Relaxed structures: Na2Mn2AsSb

In Na2Mn2AsSb, one As atom in 4 was replaced by P, Ge or Pb. All runs used one cell of 24 atoms, in which the atoms and the lattice relaxed.

P substituting for As in Na2Mn2AsSb (P4mm), 1 in 4, spin-polarized, relaxed in PBEsol (VASP):
24
Lattice="-4.1441 4.1451 0 -4.1441 -4.1451 0 4.1441 0 14.4439" pbc="T T T"
Mn -4.107 -2.073 0.137
Mn -6.216 0.037 0.137
Mn -2.072 -0.037 0.137
Mn -4.181 2.073 0.137
P -2.072 -2.073 1.387
As -2.072 2.073 1.492
Na -4.144 0 2.471
Na 0 0 2.471
Na -2.072 -2.073 4.525
Na -2.072 2.073 4.588
Sb -4.144 0 5.656
Sb 0 0 5.656
Mn -0.002 -2.073 7.317
Mn -2.072 -0.002 7.317
Mn 2.072 0.002 7.317
Mn 0.002 2.073 7.317
As -2.072 -2.073 8.716
As -2.072 2.073 8.711
Na -4.144 0 9.713
Na 0 0 9.713
Na -2.072 -2.073 11.85
Na -2.072 2.073 11.83
Sb -4.144 0 12.922
Sb 0 0 12.922

Ge substituting for As in Na2Mn2AsSb (P4mm), 1 in 4, spin-polarized, relaxed in PBEsol (VASP):
24
Lattice="-4.1138 4.1425 0 -4.1138 -4.1425 0 4.1138 0 14.647" pbc="T T T"
Mn -4.115 -2.071 0.081
Mn -6.171 -0.002 0.107
Mn -2.057 0.002 0.107
Mn -4.113 2.071 0.081
Ge -2.057 -2.071 1.505
As -2.057 2.071 1.493
Na -4.114 0 2.499
Na 0 0 2.499
Na -2.057 -2.071 4.598
Na -2.057 2.071 4.598
Sb -4.114 0 5.778
Sb 0 0 5.778
Mn 0 -2.071 7.438
Mn 0 2.071 7.438
Mn -2.057 0 7.45
Mn 2.057 0 7.45
As -2.057 -2.071 8.844
As -2.057 2.071 8.842
Na -4.114 0 9.871
Na 0 0 9.871
Na -2.057 -2.071 11.997
Na -2.057 2.071 12.012
Sb -4.114 0 13.066
Sb 0 0 13.066

Pb substituting for As in Na2Mn2AsSb (P4mm), 1 in 4, spin-polarized, relaxed in PBEsol (VASP):
24
Lattice="-4.1655 4.1869 0 -4.1655 -4.1869 0 4.1655 0 14.7578" pbc="T T T"
Mn -6.248 -0.089 0.011
Mn -2.083 0.089 0.011
As -2.083 2.093 1.483
Pb -2.083 -2.093 1.674
Na -4.165 0 2.564
Na 0 0 2.564
Na -2.083 2.093 4.683
Na -2.083 -2.093 4.837
Sb -4.165 0 5.873
Sb 0 0 5.873
Mn 0.006 -2.093 7.517
Mn -2.083 0.006 7.525
Mn 2.083 -0.006 7.525
Mn -0.006 2.093 7.517
As -2.083 -2.093 8.893
As -2.083 2.093 8.907
Na -4.165 0 9.916
Na 0 0 9.916
Na -2.083 -2.093 12.017
Na -2.083 2.093 12.086
Sb -4.165 0 13.102
Sb 0 0 13.102
Mn -0.089 -2.093 14.749
Mn 0.089 2.093 14.749
